Computed properties of SnHfO3 (P21/m)

This crystal was modelled from PbHfO3 (P21/m) by replacing Pb by Sn.

How was it computed?
Structure relaxed by r2SCAN in our DFT code. Also run on that structure: the hybrid HSE06 (our DFT code).

Computing times, on virtual CPUs of a shared AMD EPYC server
Method | k-points | One run
r2SCAN (our DFT code) | 5×7×3 | 45 s on 1 CPU
r2SCAN (VASP) | 5×7×3 | not given
TPSS (VASP) | 5×7×3 | not given
mBEEF (VASP) | 5×7×3 | not given
HSE06 (our DFT code) | 3×4×2 | 45 s on 1 CPU
Hartree-Fock (our DFT code) | 3×4×2 | 1.8 min on 1 CPU
One run is the wall time to compute the 10-atom cell from scratch, at fixed geometry with those k-points, plus any analysis of its bands, orbitals and charges, which differs between methods.

For the thermal conductivity, force constants were fitted to randomly displaced supercells, with k-meshes of their own, for the phonons' Boltzmann equation with three-phonon, four-phonon and isotope scattering. The crystal is perfect, ordered and at its 0 K volume, and conduction and scattering by electrons are left out. With r2SCAN or PBEsol, half of about 90 measured crystals came within a fifth and nine in ten within a factor of 2, not counting the softest and most anharmonic, for which no value is given. Heat that tunnels between modes is added, by Wigner's formula. A learned potential lacks long-range dipole forces, and is typically 10 to 25% from DFT.

What does the calculation predict?
Band gap (eV): r2SCAN gives 2.02, HSE06 gives 2.45
Formation energy (eV/atom): r2SCAN gives −2.766
Volume per atom (Å³): r2SCAN gives 14.43
Mean lattice thermal conductivity at 300 K (W/(m K)): r2SCAN gives 6.68

In r2SCAN the gap is indirect; the valence edge is mainly Sn s and O p. Hartree-Fock typically makes a semiconductor's gap 5.9 eV too wide. Hartree-Fock in our DFT code disagrees on the band gap, giving 7.52 eV. The machine-learned potential PET-OMat-S disagrees on the mean lattice thermal conductivity at 300 K, giving 4.84 W/(m K).

What is known of its stability?
At 0 K, r2SCAN finds no imaginary vibration at the zone centre.

Where are the atoms?
{"space_group": "P21/m (No. 11)", "abc_angstrom": [5.408, 3.401, 8.075], "angles": [90, 103.65, 90], "sites": [["O", "2e", 0.0497, 0.75, 0.1205], ["O", "2e", 0.0537, 0.75, 0.6434], ["O", "2e", 0.5672, 0.75, 0.1187], ["Hf", "2e", 0.7717, 0.25, 0.0813], ["Sn", "2e", 0.2127, 0.75, 0.4017]]}